Relaxed structures: MoB

Films of MoB with (100) faces were cut to different thicknesses. Each has the bulk's composition, and bare surfaces. The in-plane lattice was held at the bulk's, and all atoms relaxed.

The (100) surface of MoB (I41/amd), 4.7 Å film, relaxed in r2SCAN:
24
Lattice="16.9674 0 0 0 3.1152 0 0 0 16.1023" pbc="T T F"
B 6.796 0 6.529
B 5.929 1.558 6.529
B 1.693 0 6.568
Mo 9.385 0 6.6
Mo 16.035 0 6.616
Mo 3.341 1.558 6.6
B 11.032 1.558 6.568
Mo 13.658 1.558 6.616
B 2.679 0 8.051
Mo 5.124 0 8.051
Mo 11.835 0 8.051
B 14.299 0 8.051
Mo 0.891 1.558 8.051
Mo 7.601 1.558 8.051
B 10.047 1.558 8.051
B 15.394 1.558 8.051
B 1.693 0 9.534
Mo 9.385 0 9.502
Mo 16.035 0 9.486
Mo 3.341 1.558 9.502
B 11.032 1.558 9.534
Mo 13.658 1.558 9.486
B 6.796 0 9.573
B 5.929 1.558 9.573

The (100) surface of MoB (I41/amd), 4.7 Å film, relaxed in PBEsol:
24
Lattice="16.8865 0 0 0 3.1022 0 0 0 16.1023" pbc="T T F"
B 6.773 0 6.541
B 5.892 1.551 6.541
B 1.671 0 6.572
Mo 9.338 0 6.609
Mo 15.963 0 6.619
Mo 3.327 1.551 6.609
B 10.994 1.551 6.572
Mo 13.588 1.551 6.619
B 2.659 0 8.051
Mo 5.098 0 8.051
Mo 11.782 0 8.051
B 14.231 0 8.051
Mo 0.883 1.551 8.051
Mo 7.566 1.551 8.051
B 10.006 1.551 8.051
B 15.321 1.551 8.051
B 1.671 0 9.531
Mo 9.338 0 9.493
Mo 15.963 0 9.483
Mo 3.327 1.551 9.493
B 10.994 1.551 9.531
Mo 13.588 1.551 9.483
B 6.773 0 9.561
B 5.892 1.551 9.561

The (100) surface of MoB (I41/amd), 6.2 Å film, relaxed in r2SCAN:
32
Lattice="16.9674 0 0 0 3.1152 0 0 0 17.6534" pbc="T T F"
B 1.813 0 6.525
Mo 16.101 0 6.539
B 10.913 1.558 6.525
Mo 13.592 1.558 6.539
B 6.807 0 6.585
B 5.919 1.558 6.585
Mo 9.317 0 6.671
Mo 3.408 1.558 6.671
Mo 11.823 0 7.929
B 14.324 0 7.911
Mo 0.902 1.558 7.929
B 15.369 1.558 7.911
B 2.702 0 8.101
Mo 5.15 0 8.141
Mo 7.576 1.558 8.141
B 10.024 1.558 8.101
Mo 16.06 0 9.512
Mo 13.633 1.558 9.512
B 1.54 0 9.552
B 11.185 1.558 9.552
B 6.885 0 9.743
Mo 9.386 0 9.725
Mo 3.34 1.558 9.725
B 5.84 1.558 9.743
Mo 11.892 0 10.983
Mo 0.834 1.558 10.983
B 2.429 0 11.129
Mo 5.108 0 11.114
B 14.402 0 11.068
Mo 7.617 1.558 11.114
B 10.296 1.558 11.129
B 15.291 1.558 11.068

The (100) surface of MoB (I41/amd), 6.2 Å film, relaxed in PBEsol:
32
Lattice="16.8865 0 0 0 3.1022 0 0 0 17.6534" pbc="T T F"
B 1.765 0 6.535
B 10.9 1.551 6.535
B 6.78 0 6.583
Mo 16.027 0 6.565
B 5.885 1.551 6.583
Mo 13.524 1.551 6.565
Mo 9.289 0 6.662
Mo 3.375 1.551 6.662
B 14.254 0 7.936
B 15.297 1.551 7.936
Mo 11.768 0 7.959
Mo 0.897 1.551 7.959
B 2.682 0 8.09
Mo 5.122 0 8.127
Mo 7.543 1.551 8.127
B 9.982 1.551 8.09
Mo 15.986 0 9.527
Mo 13.565 1.551 9.527
B 1.539 0 9.564
B 11.126 1.551 9.564
B 6.854 0 9.718
Mo 9.34 0 9.694
Mo 3.325 1.551 9.694
B 5.811 1.551 9.718
Mo 11.819 0 10.991
Mo 0.846 1.551 10.991
B 2.457 0 11.118
Mo 5.081 0 11.089
B 14.328 0 11.07
Mo 7.584 1.551 11.089
B 10.208 1.551 11.118
B 15.223 1.551 11.07

The (100) surface of MoB (I41/amd), 7.8 Å film, relaxed in r2SCAN:
40
Lattice="16.9674 0 0 0 3.1152 0 0 0 19.2045" pbc="T T F"
B 1.669 0 6.542
B 6.779 0 6.476
B 5.947 1.558 6.476
B 11.057 1.558 6.542
Mo 9.403 0 6.621
Mo 16.117 0 6.594
Mo 3.322 1.558 6.621
Mo 13.576 1.558 6.594
Mo 5.139 0 8.029
Mo 11.858 0 8.033
B 14.329 0 7.979
Mo 0.868 1.558 8.033
Mo 7.586 1.558 8.029
B 15.364 1.558 7.979
B 2.655 0 8.055
B 10.071 1.558 8.055
B 1.617 0 9.602
B 6.865 0 9.602
Mo 9.381 0 9.602
Mo 16.062 0 9.602
Mo 3.344 1.558 9.602
B 5.86 1.558 9.602
B 11.109 1.558 9.602
Mo 13.631 1.558 9.602
B 2.655 0 11.15
B 10.071 1.558 11.15
Mo 5.139 0 11.175
Mo 11.858 0 11.172
B 14.329 0 11.226
Mo 0.868 1.558 11.172
Mo 7.586 1.558 11.175
B 15.364 1.558 11.226
Mo 9.403 0 12.584
Mo 16.117 0 12.611
Mo 3.322 1.558 12.584
Mo 13.576 1.558 12.611
B 1.669 0 12.663
B 6.779 0 12.729
B 5.947 1.558 12.729
B 11.057 1.558 12.663

The (100) surface of MoB (I41/amd), 7.8 Å film, relaxed in PBEsol:
40
Lattice="16.8865 0 0 0 3.1022 0 0 0 19.2045" pbc="T T F"
B 6.762 0 6.496
B 5.903 1.551 6.496
B 1.649 0 6.558
Mo 9.354 0 6.632
Mo 16.039 0 6.606
Mo 3.311 1.551 6.632
B 11.015 1.551 6.558
Mo 13.512 1.551 6.606
Mo 5.115 0 8.036
Mo 11.799 0 8.048
B 14.255 0 7.99
Mo 0.866 1.551 8.048
Mo 7.55 1.551 8.036
B 15.297 1.551 7.99
B 2.645 0 8.06
B 10.02 1.551 8.06
B 1.607 0 9.602
B 6.834 0 9.602
Mo 9.331 0 9.602
Mo 15.984 0 9.602
Mo 3.333 1.551 9.602
B 5.831 1.551 9.602
B 11.058 1.551 9.602
Mo 13.567 1.551 9.602
B 2.645 0 11.144
B 10.02 1.551 11.144
Mo 5.115 0 11.169
Mo 11.799 0 11.156
B 14.255 0 11.214
Mo 0.866 1.551 11.156
Mo 7.55 1.551 11.169
B 15.297 1.551 11.214
B 1.649 0 12.646
Mo 9.354 0 12.573
Mo 16.039 0 12.599
Mo 3.311 1.551 12.573
B 11.015 1.551 12.646
Mo 13.512 1.551 12.599
B 6.762 0 12.709
B 5.903 1.551 12.709
